Relaxed structures: ScInAlN3

A uniaxial stress strained ScInAlN3 along [0001]. Positive strain is tensile. The atoms and the rest of the lattice relaxed, so that the only stress is the imposed one.

ScInAlN3 (P3m1), +1% uniaxial strain along [0001], relaxed in PBEsol (Quantum ESPRESSO):
{"group": "P3m1", "cell": {"a": 3.114, "c": 7.676}, "sites": [["Al", "1a", 0, 0, 0.9958], ["In", "1b", "1/3", "2/3", 0.329], ["N", "1a", 0, 0, 0.5108], ["N", "1b", "1/3", "2/3", 0.847], ["N", "1c", "2/3", "1/3", 0.14], ["Sc", "1c", "2/3", "1/3", 0.6773]]}

ScInAlN3 (P3m1), +1% uniaxial strain along [0001], relaxed in LDA (VASP):
{"group": "P3m1", "cell": {"a": 3.093, "c": 7.627}, "sites": [["Al", "1a", 0, 0, 0.9957], ["In", "1b", "1/3", "2/3", 0.329], ["N", "1a", 0, 0, 0.5108], ["N", "1b", "1/3", "2/3", 0.8474], ["N", "1c", "2/3", "1/3", 0.1395], ["Sc", "1c", "2/3", "1/3", 0.6775]]}

ScInAlN3 (P3m1), +2% uniaxial strain along [0001], relaxed in PBEsol (Quantum ESPRESSO):
{"group": "P3m1", "cell": {"a": 3.109, "c": 7.753}, "sites": [["Al", "1a", 0, 0, 0.9958], ["In", "1b", "1/3", "2/3", 0.329], ["N", "1a", 0, 0, 0.5109], ["N", "1b", "1/3", "2/3", 0.847], ["N", "1c", "2/3", "1/3", 0.1399], ["Sc", "1c", "2/3", "1/3", 0.6774]]}

ScInAlN3 (P3m1), +2% uniaxial strain along [0001], relaxed in LDA (VASP):
{"group": "P3m1", "cell": {"a": 3.087, "c": 7.702}, "sites": [["Al", "1a", 0, 0, 0.9957], ["In", "1b", "1/3", "2/3", 0.3289], ["N", "1a", 0, 0, 0.5109], ["N", "1b", "1/3", "2/3", 0.8475], ["N", "1c", "2/3", "1/3", 0.1394], ["Sc", "1c", "2/3", "1/3", 0.6775]]}

ScInAlN3 (P3m1), +3% uniaxial strain along [0001], relaxed in PBEsol (Quantum ESPRESSO):
{"group": "P3m1", "cell": {"a": 3.104, "c": 7.829}, "sites": [["Al", "1a", 0, 0, 0.9958], ["In", "1b", "1/3", "2/3", 0.3289], ["N", "1a", 0, 0, 0.5109], ["N", "1b", "1/3", "2/3", 0.8471], ["N", "1c", "2/3", "1/3", 0.1398], ["Sc", "1c", "2/3", "1/3", 0.6774]]}

ScInAlN3 (P3m1), +3% uniaxial strain along [0001], relaxed in LDA (VASP):
{"group": "P3m1", "cell": {"a": 3.082, "c": 7.778}, "sites": [["Al", "1a", 0, 0, 0.9957], ["In", "1b", "1/3", "2/3", 0.3289], ["N", "1a", 0, 0, 0.5109], ["N", "1b", "1/3", "2/3", 0.8476], ["N", "1c", "2/3", "1/3", 0.1393], ["Sc", "1c", "2/3", "1/3", 0.6776]]}

ScInAlN3 (P3m1), +3% uniaxial strain along [0001], relaxed in PBE (CP2K):
{"group": "P3m1", "cell": {"a": 3.14, "c": 7.934}, "sites": [["Al", "1a", 0, 0, 0.9955], ["In", "1b", "1/3", "2/3", 0.3291], ["N", "1a", 0, 0, 0.5128], ["N", "1b", "1/3", "2/3", 0.8472], ["N", "1c", "2/3", "1/3", 0.1372], ["Sc", "1c", "2/3", "1/3", 0.6782]]}

ScInAlN3 (P3m1), +3% uniaxial strain along [0001], other dimensions held, relaxed in PBEsol (Quantum ESPRESSO):
{"group": "P3m1", "cell": {"a": 3.119, "c": 7.829}, "sites": [["Al", "1a", 0, 0, 0.9959], ["In", "1b", "1/3", "2/3", 0.3291], ["N", "1a", 0, 0, 0.5109], ["N", "1b", "1/3", "2/3", 0.8468], ["N", "1c", "2/3", "1/3", 0.1399], ["Sc", "1c", "2/3", "1/3", 0.6773]]}

ScInAlN3 (P3m1), +3% uniaxial strain along [0001], other dimensions held, relaxed in LDA (VASP):
{"group": "P3m1", "cell": {"a": 3.098, "c": 7.778}, "sites": [["Al", "1a", 0, 0, 0.9958], ["In", "1b", "1/3", "2/3", 0.3291], ["N", "1a", 0, 0, 0.5109], ["N", "1b", "1/3", "2/3", 0.8473], ["N", "1c", "2/3", "1/3", 0.1394], ["Sc", "1c", "2/3", "1/3", 0.6775]]}
